Relaxed structures: CdIn

The crystal structure of CdIn was changed from Cmmm to P-6m2, CsCl type or CuPt type. The composition was held, and the atoms and the lattice relaxed within each structure's symmetry.

CdIn (Cmmm), relaxed in PBE (ABINIT):
{"group": "Cmmm", "cell": {"a": 4.469, "b": 14.174, "c": 4.807}, "sites": [["Cd", "2d", 0, 0, 0.5], ["Cd", "4i", 0, 0.1691, 0], ["In", "2b", 0, 0.5, 0], ["In", "4j", 0, 0.335, 0.5]]}

CdIn (P-6m2), relaxed in PBE (ABINIT):
{"group": "P-6m2", "cell": {"a": 3.267, "c": 5.562}, "sites": [["Cd", "1b", 0, 0, 0.5], ["In", "1e", "2/3", "1/3", 0]]}

CdIn (Pm-3m), relaxed in PBE (ABINIT):
{"group": "Pm-3m", "cell": {"a": 3.729}, "sites": [["Cd", "1a", 0, 0, 0], ["In", "1b", 0.5, 0.5, 0.5]]}

CdIn (R-3m), relaxed in PBE (ABINIT):
{"group": "R-3m", "cell": {"a": 3.253, "c": 16.591}, "sites": [["Cd", "3a", 0, 0, 0], ["In", "3b", 0, 0, 0.5]]}
